Relaxed structures: CdCr2S4

In CdCr2S4, a fraction x of the Cr atoms was replaced by Al. Every composition used one cell of 14 atoms with 4 of these sites, and the atoms and the lattice relaxed.

CdCr2S4 (Fd-3m), spin-polarized, relaxed in r2SCAN+rVV10:
{"group": "Fd-3m", "origin": 2, "cell": {"a": 10.245}, "sites": [["Cd", "8b", 0.125, 0.125, 0.625], ["Cr", "16c", 0, 0, 0], ["S", "32e", 0.015, 0.015, 0.235]]}

Cd2AlCr3S8 (R-3m), spin-polarized, relaxed in r2SCAN+rVV10:
{"group": "R-3m", "cell": {"a": 7.262, "c": 17.679}, "sites": [["Al", "3a", 0, 0, 0], ["Cd", "6c", 0, 0, 0.3761], ["Cr", "9d", 0, 0.5, 0.5], ["S", "6c", 0, 0, 0.2352], ["S", "18h", 0.0398, 0.5199, 0.7547]]}

CdAlCrS4 (Imma), spin-polarized, relaxed in r2SCAN+rVV10:
{"group": "Imma", "cell": {"a": 7.221, "b": 7.277, "c": 10.259}, "sites": [["Al", "4c", 0.25, 0.25, 0.25], ["Cd", "4e", 0, 0.25, 0.6268], ["Cr", "4a", 0, 0, 0], ["S", "8h", 0, 0.0293, 0.2355], ["S", "8i", 0.2212, 0.25, 0.0152]]}

Cd2Al3CrS8 (R-3m), spin-polarized, relaxed in r2SCAN+rVV10:
{"group": "R-3m", "cell": {"a": 7.241, "c": 17.841}, "sites": [["Al", "9e", 0, 0.5, 0], ["Cd", "6c", 0, 0, 0.1258], ["Cr", "3b", 0, 0, 0.5], ["S", "6c", 0, 0, 0.2643], ["S", "18h", 0.0384, 0.5192, 0.255]]}

CdAl2S4 (Fd-3m), relaxed in PBE:
{"group": "Fd-3m", "origin": 2, "cell": {"a": 10.367}, "sites": [["Al", "16c", 0, 0, 0], ["Cd", "8b", 0.125, 0.125, 0.625], ["S", "32e", 0.0146, 0.0146, 0.2354]]}

CdAl2S4 (Fd-3m), relaxed in r2SCAN+rVV10:
{"group": "Fd-3m", "origin": 2, "cell": {"a": 10.268}, "sites": [["Al", "16c", 0, 0, 0], ["Cd", "8b", 0.125, 0.125, 0.625], ["S", "32e", 0.0142, 0.0142, 0.2358]]}
